Relaxed structures: MoAl5

In MoAl5, one Al atom in 30 (site 3 of 3) was replaced by Ti or W. All runs used one cell of 36 atoms, in which the atoms and the lattice relaxed.

MoAl5 (P6322), relaxed in GAM (VASP):
{"group": "P6_322", "cell": {"a": 4.834, "c": 8.816}, "sites": [["Al", "2b", 0, 0, 0.25], ["Al", "2d", "1/3", "2/3", 0.75], ["Al", "6g", 0, 0.3348, 0.5], ["Mo", "2c", "1/3", "2/3", 0.25]]}

Ti substituting for Al (site 3 of 3) in MoAl5 (P6322), 1 in 30, relaxed in r2SCAN (our DFT code):
36
Lattice="0 8.4211 -0.0404 -7.3487 4.2105 -0.0202 0 -0.0425 8.8367" pbc="T T T"
Al -1.597 2.779 0.022
Ti -4.015 4.211 -0.02
Al -6.488 5.613 -0.003
Al -6.546 8.421 -0.04
Al -1.636 8.421 -0.04
Al -4.08 9.847 -0.033
Al -2.411 4.179 2.215
Al -4.922 5.585 2.171
Al 0 5.6 2.161
Mo -7.346 6.991 2.208
Mo -2.479 6.968 2.152
Al -4.911 8.394 2.173
Al -0.016 8.402 2.175
Al -2.45 9.79 2.17
Mo -4.909 11.203 2.178
Al -0.841 1.395 4.428
Al -3.298 2.768 4.415
Al -5.714 4.189 4.398
Al -0.784 4.189 4.398
Al -3.298 5.611 4.381
Al -5.738 6.976 4.389
Al -0.841 6.984 4.369
Al -3.259 8.4 4.378
Al -5.738 9.824 4.367
Mo -7.346 9.809 6.548
Al -0.016 -0.023 6.621
Mo -2.479 1.41 6.644
Al -4.922 2.794 6.626
Al 0 2.778 6.635
Al -2.411 4.2 6.581
Mo -4.909 5.596 6.578
Al -2.45 7.01 6.586
Al -4.911 8.406 6.583
Al -1.597 5.6 8.774
Al -4.08 6.953 8.789
Al -6.488 11.187 8.759

Ti substituting for Al (site 3 of 3) in MoAl5 (P6322), 1 in 30, relaxed in PBEsol (our DFT code):
36
Lattice="0 8.4255 -0.0445 -7.3521 4.2127 -0.0223 0 -0.0469 8.8256" pbc="T T T"
Al -1.599 2.777 0.022
Ti -4.015 4.213 -0.022
Al -6.483 5.616 -0.007
Al -6.554 8.425 -0.045
Al -1.642 8.425 -0.045
Al -4.078 9.863 -0.037
Mo -2.481 6.97 2.146
Al -2.417 4.179 2.207
Al -4.922 5.58 2.16
Al -0.002 5.602 2.155
Mo -7.35 6.992 2.2
Al -4.913 8.395 2.164
Al -0.017 8.405 2.168
Al -2.451 9.791 2.164
Mo -4.913 11.207 2.17
Al -0.843 1.397 4.422
Al -3.303 2.762 4.408
Al -5.711 4.189 4.391
Al -0.779 4.189 4.391
Al -3.303 5.616 4.373
Al -5.742 6.972 4.378
Al -0.843 6.981 4.359
Al -3.256 8.402 4.368
Al -5.742 9.832 4.358
Mo -7.35 9.812 6.536
Al -0.017 -0.026 6.613
Mo -2.481 1.409 6.635
Al -4.922 2.798 6.621
Al -0.002 2.776 6.626
Al -2.417 4.2 6.574
Mo -4.913 5.597 6.567
Al -2.451 7.013 6.573
Al -4.913 8.409 6.573
Al -6.483 11.188 8.743
Al -1.599 5.601 8.759
Al -4.078 6.941 8.774

Ti substituting for Al (site 3 of 3) in MoAl5 (P6322), 1 in 30, relaxed in GAM (VASP):
36
Lattice="0 8.3501 -0.0407 -7.2917 4.1751 -0.0203 0 -0.0425 8.8265" pbc="T T T"
Al -1.576 2.769 0.016
Ti -3.975 4.175 -0.02
Al -6.444 5.56 -0.008
Al -6.48 8.35 -0.041
Al -1.61 8.35 -0.041
Al -4.051 9.749 -0.031
Mo -2.458 6.911 2.148
Al -2.399 4.141 2.212
Al -4.884 5.539 2.173
Al -0.001 5.549 2.163
Mo -7.286 6.932 2.203
Al -4.87 8.321 2.172
Al -0.017 8.328 2.169
Al -2.431 9.712 2.167
Mo -4.873 11.107 2.179
Al -0.832 1.376 4.422
Al -3.27 2.756 4.412
Al -5.689 4.154 4.393
Al -0.799 4.154 4.393
Al -3.27 5.552 4.374
Al -5.69 6.93 4.385
Al -0.832 6.932 4.363
Al -3.244 8.329 4.373
Al -5.69 9.728 4.36
Mo -7.286 9.725 6.542
Al -0.017 -0.02 6.616
Mo -2.458 1.396 6.637
Al -4.884 2.768 6.613
Al -0.001 2.759 6.623
Al -2.399 4.167 6.574
Mo -4.873 5.551 6.567
Al -2.431 6.945 6.578
Al -4.87 8.337 6.573
Al -1.576 5.539 8.769
Al -4.051 6.909 8.776
Al -6.444 11.097 8.753

Ti substituting for Al (site 3 of 3) in MoAl5 (P6322), 1 in 30, relaxed in HSE06 (our DFT code):
36
Lattice="0 8.4313 -0.0426 -7.3564 4.2157 -0.0213 0 -0.0449 8.8216" pbc="T T T"
Al -1.6 2.774 0.024
Ti -4.02 4.216 -0.021
Al -6.487 5.619 -0.001
Al -6.561 8.431 -0.043
Al -1.644 8.431 -0.043
Al -4.081 9.869 -0.037
Mo -2.482 6.975 2.147
Mo -0.001 2.782 2.224
Al -2.412 4.185 2.211
Al -4.927 5.586 2.161
Al 0 5.608 2.153
Al -4.918 8.402 2.166
Al -0.018 8.412 2.171
Al -2.453 9.796 2.164
Mo -4.912 11.217 2.17
Al -0.845 1.4 4.42
Al -3.304 2.765 4.408
Al -5.71 4.193 4.389
Al -0.777 4.193 4.389
Al -3.304 5.622 4.371
Al -5.747 6.977 4.378
Al -0.845 6.986 4.359
Al -3.258 8.409 4.368
Al -5.747 9.841 4.359
Mo -2.482 1.412 6.632
Al -4.927 2.801 6.618
Al 0 2.779 6.626
Al -2.412 4.202 6.568
Mo -4.912 5.601 6.567
Mo -0.001 5.604 6.555
Al -2.453 7.021 6.572
Al -4.918 8.416 6.571
Al -0.018 8.406 6.565
Al -6.487 11.199 8.738
Al -1.6 5.612 8.755
Al -4.081 6.948 8.773

W substituting for Al (site 3 of 3) in MoAl5 (P6322), 1 in 30, relaxed in r2SCAN (our DFT code):
36
Lattice="0 8.404 -0.1023 -7.3321 4.202 -0.0512 0 -0.1075 8.8485" pbc="T T T"
W -3.934 4.202 -0.051
Al -6.444 5.577 -0.057
Al -6.508 8.404 -0.102
Al -1.628 8.404 -0.102
Al -4.052 9.857 -0.084
Al -1.606 2.771 0.024
Al -4.917 5.521 2.102
Al -0.009 5.555 2.115
Mo -2.483 6.913 2.102
Al -4.895 8.342 2.109
Al -0.024 8.351 2.12
Al -2.442 9.727 2.116
Mo -4.922 11.127 2.146
Al -2.425 4.115 2.175
Mo -7.322 6.948 2.158
Al -3.301 5.562 4.341
Al -5.728 6.945 4.336
Al -0.834 6.934 4.317
Al -3.26 8.35 4.322
Al -5.728 9.756 4.308
Al -0.834 1.363 4.429
Al -3.301 2.735 4.405
Al -5.709 4.148 4.373
Al -0.799 4.148 4.373
Mo -4.922 5.574 6.498
Al -2.442 6.974 6.528
Al -4.895 8.358 6.535
Mo -7.322 9.753 6.486
Al -0.024 -0.054 6.626
Mo -2.483 1.384 6.644
Al -0.009 2.742 6.631
Al -4.917 2.775 6.644
Al -2.425 4.182 6.571
Al -1.606 5.525 8.722
Al -4.052 6.843 8.728
Al -6.444 11.124 8.701

W substituting for Al (site 3 of 3) in MoAl5 (P6322), 1 in 30, relaxed in PBEsol (our DFT code):
36
Lattice="0 8.4113 -0.1028 -7.3346 4.2056 -0.0514 0 -0.1082 8.838" pbc="T T T"
W -3.947 4.206 -0.051
Al -6.44 5.583 -0.06
Al -6.517 8.411 -0.103
Al -1.635 8.411 -0.103
Al -4.051 9.877 -0.085
Al -1.61 2.77 0.023
Al -4.917 5.521 2.096
Al -0.01 5.561 2.112
Mo -2.482 6.92 2.101
Al -4.896 8.348 2.103
Al -0.023 8.358 2.117
Al -2.441 9.733 2.113
Mo -4.922 11.135 2.141
Al -2.43 4.119 2.171
Mo -7.325 6.955 2.153
Al -3.305 5.573 4.335
Al -5.731 6.945 4.328
Al -0.835 6.935 4.313
Al -3.257 8.357 4.316
Al -5.731 9.769 4.304
Al -0.835 1.368 4.423
Al -3.305 2.731 4.4
Al -5.704 4.152 4.368
Al -0.791 4.152 4.368
Mo -4.922 5.58 6.491
Al -2.441 6.981 6.52
Al -4.896 8.367 6.529
Mo -7.325 9.76 6.48
Al -0.023 -0.055 6.618
Mo -2.482 1.383 6.634
Al -0.01 2.742 6.623
Al -4.917 2.782 6.639
Al -2.43 4.184 6.564
Al -1.61 5.533 8.712
Al -4.051 6.838 8.717
Al -6.44 11.132 8.692

W substituting for Al (site 3 of 3) in MoAl5 (P6322), 1 in 30, relaxed in GAM (VASP):
36
Lattice="0 8.332 -0.0859 -7.2814 4.166 -0.043 0 -0.0894 8.8348" pbc="T T T"
Al -6.456 8.332 -0.086
Al -1.604 8.332 -0.086
Al -4.031 9.745 -0.067
Al -1.58 2.764 0.016
W -3.932 4.166 -0.043
Al -6.411 5.53 -0.047
Al -4.886 5.492 2.124
Al -0.007 5.512 2.128
Mo -2.462 6.865 2.111
Al -4.859 8.278 2.125
Al -0.022 8.286 2.128
Al -2.426 9.664 2.127
Al -2.406 4.091 2.183
Mo -7.27 6.897 2.164
Mo -4.877 11.046 2.151
Al -3.274 5.511 4.343
Al -5.684 6.901 4.347
Al -0.829 6.889 4.326
Al -3.247 8.287 4.331
Al -5.684 9.674 4.316
Al -0.829 1.354 4.423
Al -3.274 2.732 4.406
Al -5.688 4.121 4.374
Al -0.808 4.121 4.374
Mo -4.877 5.528 6.512
Al -2.426 6.91 6.536
Al -4.859 8.296 6.538
Mo -7.27 9.677 6.498
Al -0.022 -0.043 6.62
Mo -2.462 1.378 6.638
Al -0.007 2.73 6.621
Al -4.886 2.751 6.625
Al -2.406 4.152 6.566
Al -1.58 5.478 8.733
Al -4.031 6.829 8.73
Al -6.411 11.045 8.71

W substituting for Al (site 3 of 3) in MoAl5 (P6322), 1 in 30, relaxed in HSE06 (our DFT code):
36
Lattice="0 8.4157 -0.1181 -7.3378 4.2079 -0.0591 0 -0.1244 8.837" pbc="T T T"
W -3.93 4.208 -0.059
Al -6.438 5.58 -0.072
Al -6.512 8.416 -0.118
Al -1.636 8.416 -0.118
Al -4.048 9.887 -0.096
Al -1.612 2.766 0.031
Al -4.925 5.511 2.076
Al -0.009 5.558 2.094
Mo -2.486 6.91 2.085
Mo -7.328 6.953 2.148
Al -4.899 8.343 2.09
Al -0.022 8.356 2.104
Al -2.444 9.724 2.097
Mo -4.931 11.126 2.135
Al -2.43 4.107 2.162
Al -3.309 5.566 4.324
Al -5.733 6.945 4.313
Al -0.835 6.932 4.297
Al -3.261 8.354 4.3
Al -5.733 9.762 4.287
Al -0.835 1.359 4.422
Al -3.309 2.726 4.395
Al -5.705 4.146 4.359
Al -0.798 4.146 4.359
Mo -4.931 5.581 6.466
Al -2.444 6.983 6.504
Al -4.899 8.364 6.511
Mo -7.328 9.754 6.453
Al -0.022 -0.065 6.614
Mo -2.486 1.381 6.634
Al -0.009 2.734 6.625
Al -4.925 2.78 6.643
Al -2.43 4.184 6.557
Al -1.612 5.525 8.688
Al -4.048 6.82 8.696
Al -6.438 11.127 8.673
